Relaxed structures: BaSrTiSnO6

In BaSrTiSnO6, every Ba atom was replaced by Ca or Pb. Each began in the structure of BaSrTiSnO6, and the atoms and the lattice relaxed within its symmetry.

BaSrTiSnO6 (P4mm), unstable to distortion according to a learned potential, relaxed in PBEsol (VASP):
{"group": "P4mm", "cell": {"a": 4.028, "c": 8.022}, "sites": [["Ba", "1b", 0.5, 0.5, 0.7759], ["O", "1a", 0, 0, 0.2947], ["O", "1a", 0, 0, 0.777], ["O", "2c", 0, 0.5, 0.0487], ["O", "2c", 0, 0.5, 0.5291], ["Sn", "1a", 0, 0, 0.0364], ["Sr", "1b", 0.5, 0.5, 0.2926], ["Ti", "1a", 0, 0, 0.5279]]}

SrPbTiSnO6 (P4mm), held on the lattice of BaSrTiSnO6, relaxed in PBEsol (VASP):
{"group": "P4mm", "cell": {"a": 4.027, "c": 8.022}, "sites": [["O", "1a", 0, 0, 0.2994], ["O", "1a", 0, 0, 0.7774], ["O", "2c", 0, 0.5, 0.0617], ["O", "2c", 0, 0.5, 0.5376], ["Pb", "1b", 0.5, 0.5, 0.7498], ["Sn", "1a", 0, 0, 0.0309], ["Sr", "1b", 0.5, 0.5, 0.2759], ["Ti", "1a", 0, 0, 0.5279]]}
